Crystal record: Au5AsS4 (P-1)

This crystal was derived from Au5BiS4 (P-1) by replacing Bi by As.

How was it computed?
Structure relaxed by PBEsol in the program VASP. Relaxed separately: the machine-learned potential PET-OMat-S.

Computing times, on virtual CPUs of a shared Intel Xeon server
Method | k-points | One run
PBEsol (VASP) | 8×5×5 | 2.4 min on 4 CPUs
r2SCAN (VASP) | 8×5×5 | 4 min on 4 CPUs
OFR2 (VASP) | 8×5×5 | 2.9 min on 4 CPUs
PET-OMat-S | n/a | under 1 s on 1 CPU
One run is the wall time to compute the 10-atom cell from scratch, at fixed geometry with those k-points, plus any analysis of its bands, orbitals and charges, which differs between methods.

A machine-learned potential finds that this structure, once disturbed, distorts and gains at least 47 meV per atom. The formation energy's elemental references include the S8 molecule.

What does the calculation predict?
Formation energy (eV/atom): PBEsol gives 0.044, PET-OMat-S gives 0.043
Volume per atom (Å³): PBEsol gives 19.34, PET-OMat-S gives 21.38
Bulk modulus (GPa): PET-OMat-S gives 39

It has no band gap in PBEsol.

What is known of its stability?
At 0 K, PET-OMat-S finds it unstable, with imaginary vibration at the zone centre (down to 63i cm⁻¹). In PBEsol it is unstable against its elements.

Where are the atoms?
The crystal is triclinic (P-1). Its primitive cell in extended XYZ format, in Å:
10
Lattice="3.665 -0.0846 -0.0276 -0.3037 7.6286 0.1769 -0.9099 -2.4855 6.8728" pbc="T T T"
S -0.212 -0.373 5.674
S 2.663 5.432 1.349
S 0.592 4.2 5.442
S 1.86 0.858 1.581
Au -0.152 3.814 0.088
Au 0.034 5.122 3.4
Au 2.417 -0.063 3.623
Au 0.811 1.952 4.738
Au 1.64 3.106 2.284
As 0 0 0

As has 6 S at 2.53 to 2.60 Å.